Relaxed structures: K2SnZrSe4

One point defect at a time was put into K2SnZrSe4: Se vacancy (next to 3 K, 1 Sn and 2 Zr); Se interstitial. The perfect cell has 32 atoms. Its lattice was held, and the atoms relaxed.

K2SnZrSe4 (P2/m), relaxed in r2SCAN (VASP):
{"group": "P2/m", "cell": {"a": 7.375, "b": 4.107, "c": 7.826, "beta": 106.77}, "sites": [["K", "1a", 0, 0, 0], ["K", "1e", 0.5, 0.5, 0], ["Se", "2m", 0.2141, 0, 0.6979], ["Se", "2n", 0.2387, 0.5, 0.2966], ["Sn", "1g", 0.5, 0, 0.5], ["Zr", "1f", 0, 0.5, 0.5]]}

K2SnZrSe4 (P2/m), relaxed in PBEsol (VASP):
{"group": "P2/m", "cell": {"a": 7.301, "b": 4.043, "c": 7.761, "beta": 106.59}, "sites": [["K", "1a", 0, 0, 0], ["K", "1e", 0.5, 0.5, 0], ["Se", "2m", 0.2161, 0, 0.6981], ["Se", "2n", 0.2401, 0.5, 0.2963], ["Sn", "1g", 0.5, 0, 0.5], ["Zr", "1f", 0, 0.5, 0.5]]}

A neutral Se vacancy (next to 3 K, 1 Sn and 2 Zr) in K2SnZrSe4 (P2/m), 32-atom cell, spin-polarized, relaxed in r2SCAN (VASP):
31
Lattice="5.119 0 7.4923 -7.3747 8.2149 0.0018 -7.3747 -8.2149 0.0018" pbc="T T T"
K -3.642 -2.072 0.009
K -14.735 0 0.016
K -3.642 2.072 0.009
Se -2.313 -4.218 2.159
Se -6.239 -2.03 2.202
Se -9.672 0 2.216
Se -6.239 2.03 2.202
Se -2.313 4.218 2.159
Se -6.282 -6.205 2.307
Se -6.282 6.205 2.307
Se -2.138 0 2.391
Zr -1.221 -2.38 3.594
Zr -1.221 2.38 3.594
Zr -8.492 -1.906 3.706
Sn -4.724 0 3.737
Zr -8.492 1.906 3.706
Sn -4.857 -4.153 3.77
Sn -4.857 4.153 3.77
Sn 2.109 0 4.184
Se -7.369 -4.07 5.228
Se -7.369 4.07 5.228
Se -3.364 -6.195 5.264
Se -3.231 -2.073 5.272
Se -7.342 0 5.254
Se -3.231 2.073 5.272
Se -3.364 6.195 5.264
K -2.205 -4.141 7.486
K -5.932 -1.995 7.462
K -2.194 0 7.477
K -5.932 1.995 7.462
K -2.205 4.141 7.486

A neutral Se vacancy (next to 3 K, 1 Sn and 2 Zr) in K2SnZrSe4 (P2/m), 32-atom cell, spin-polarized, relaxed in PBEsol (VASP):
31
Lattice="5.0774 0 7.4431 -7.3011 8.0854 -0.0076 -7.3011 -8.0854 -0.0076" pbc="T T T"
K -7.245 -4.038 -0.007
K -3.604 -2.03 0.007
K -14.58 0 -0.002
K -7.374 0 0.018
K -3.604 2.03 0.007
K -7.245 4.038 -0.007
Se -9.602 -3.913 2.129
Se -9.602 3.913 2.129
Se -6.203 -6.078 2.239
Se -6.196 -1.974 2.179
Se -6.196 1.974 2.179
Se -6.203 6.078 2.239
Se -9.738 0 2.286
Se -2.093 0 2.386
Zr -1.19 -2.348 3.545
Zr -1.19 2.348 3.545
Sn -4.804 -4.06 3.721
Zr -8.406 -1.904 3.705
Sn -4.677 0 3.715
Zr -8.406 1.904 3.705
Sn -4.804 4.06 3.721
Sn 2.378 0 3.989
Se -7.274 -4.015 5.187
Se -3.205 -2.043 5.215
Se -7.237 0 5.22
Se -3.205 2.043 5.215
Se -7.274 4.015 5.187
Se -3.308 -6.043 5.265
Se -3.308 6.043 5.265
K -5.892 -1.984 7.385
K -5.892 1.984 7.385

A neutral Se interstitial in K2SnZrSe4 (P2/m), 32-atom cell, spin-polarized, relaxed in r2SCAN (VASP):
33
Lattice="5.119 0 7.4923 -7.3747 8.2149 0.0018 -7.3747 -8.2149 0.0018" pbc="T T T"
K -7.305 -4.045 0.092
K -10.966 -2.029 0.071
K 0.005 -0.059 0.134
K -7.37 0.182 0.136
K -3.591 2.154 0.069
K -7.303 4.169 0.174
Se -2.353 -2.855 1.946
Se -9.731 2.984 1.95
Se -6.241 -6.094 2.287
Se -6.24 -1.998 2.287
Se -2.255 4.17 2.309
Se -9.612 -0.074 2.36
Se -2.237 0.2 2.358
Se -6.137 2.037 2.396
Se -6.136 6.302 2.397
Sn -4.867 -4.048 3.716
Zr -8.489 -2.067 3.819
Zr -1.115 2.192 3.818
Sn -4.778 4.169 3.815
Sn -4.679 -8.111 3.853
Zr -1.019 -1.765 3.945
Sn -4.679 0.019 3.853
Zr -8.394 1.89 3.946
Se -7.451 4.17 5.119
Se -7.279 -4.045 5.317
Se -7.335 -0.147 5.324
Se 0.04 0.272 5.322
Se -3.298 2.161 5.354
Se -3.298 6.178 5.354
Se -3.197 -6.141 5.456
Se -3.197 -1.95 5.456
K 1.213 -1.888 7.133
K -6.16 2.012 7.135

A neutral Se interstitial in K2SnZrSe4 (P2/m), 32-atom cell, spin-polarized, relaxed in PBEsol (VASP):
33
Lattice="5.0774 0 7.4431 -7.3011 8.0854 -0.0076 -7.3011 -8.0854 -0.0076" pbc="T T T"
K -7.221 -3.982 0.097
K -10.867 -1.999 0.066
K -0.001 -0.052 0.13
K -7.302 0.173 0.123
K -3.566 2.122 0.073
K -7.248 4.104 0.171
Se -2.356 -2.777 1.942
Se -9.659 2.904 1.936
Se -6.158 -6.005 2.265
Se -6.158 -1.958 2.265
Se -9.526 -0.075 2.325
Se -2.225 0.198 2.333
Se -2.246 4.104 2.282
Se -6.075 2.002 2.368
Se -6.075 6.206 2.369
Sn -4.722 -3.982 3.711
Sn -4.638 -7.968 3.825
Zr -8.382 -2.05 3.775
Sn -4.638 0.005 3.824
Zr -1.081 2.172 3.782
Sn -4.725 4.104 3.791
Zr -0.993 -1.707 3.904
Zr -8.294 1.83 3.896
Se -7.387 4.104 5.038
Se -7.181 -3.981 5.269
Se -7.235 -0.161 5.285
Se 0.066 0.284 5.293
Se -3.266 2.127 5.31
Se -3.266 6.08 5.309
Se -3.179 -6.028 5.409
Se -3.179 -1.935 5.409
K -6.09 2.009 7.047
K 1.211 -1.888 7.053
